Computed properties of In2GaN2Sb (P3m1)

In2GaN2Sb was built from In2GaP2Sb (P3m1; itself made from InP by substitution) by replacing P by N.

The geometry is from PBE (VASP, 520 eV cutoff) under symmetry constraints. Values from the machine-learned potential PET-OMAD-S follow a separate relaxation.

Computing times, on virtual CPUs of a shared server
Method | k-points | One run
PBE (VASP) | 11×11×4 | 2.5 min on 1 CPU
LAK (VASP) | 11×11×4 | 17 min on 1 CPU
HSE06 (VASP) | 6×6×2 | 9.5 min on 8 CPUs
PET-OMAD-S | n/a | under 1 s on 1 CPU
One run is the wall time to compute the 6-atom cell from scratch, at fixed geometry with those k-points, plus any analysis of its bands, orbitals and charges, which differs between methods.

An atom moved by 1.1 Å as the cell relaxed, so its bonds may not be those that it was built with. The cell's proportions changed by 46% as it relaxed. A machine-learned potential finds that this structure, once disturbed, distorts and gains at least 30 meV per atom. The density of states is a broadened average over interpolated bands, and can be 20% or more from the value at the Fermi level itself.

The crystal is trigonal, P3m1 (No. 156), with a = 3.351 Å, c = 12.105 Å. Its sites are N 1c (2/3, 1/3, 0.3710), 1b (1/3, 2/3, 0.1180); Ga 1a (0, 0, 0.0664); In 1c (2/3, 1/3, 0.5545), 1b (1/3, 2/3, 0.3009); Sb 1a (0, 0, 0.8392).

Method | Formation energy (eV/atom) | Volume per atom (Å³) | Density of states at E_F (states/eV per atom)
PBE | 0.091 | 19.62 | 0.24
PET-OMAD-S | 0.007 | 18.57 | n/a

It has no band gap in PBE. With 14×14×5 k-points in place of 11×11×4, PBE gives a density of states at E_F of 0.19 states/eV per atom.

At 0 K, PET-OMAD-S finds it unstable against strain. In PBE it is unstable against its elements.